Relaxed structures: MgRh2O4

In MgRh2O4, a fraction x of the Mg atoms was replaced by Mn. Every composition used one cell of 14 atoms with 2 of these sites, and the atoms and the lattice relaxed.

MnRh2O4 (Fd-3m), spin-polarized, not the ground state, relaxed in PBE (VASP):
{"group": "Fd-3m", "origin": 2, "cell": {"a": 8.671}, "sites": [["Mn", "8b", 0.125, 0.125, 0.625], ["O", "32e", 0.0117, 0.0117, 0.2383], ["Rh", "16c", 0, 0, 0]]}
